Relaxed structures: PuCl3

In PuCl3, every Cl atom was replaced by F, Br or I. Each began in the structure of PuCl3, and the atoms and the lattice relaxed within its symmetry.

PuCl3 (P63/m), spin-polarized, relaxed in PBEsol (VASP):
{"group": "P6_3/m", "cell": {"a": 7.276, "c": 4.141}, "sites": [["Cl", "6h", 0.0852, 0.6976, 0.75], ["Pu", "2c", "1/3", "2/3", 0.25]]}
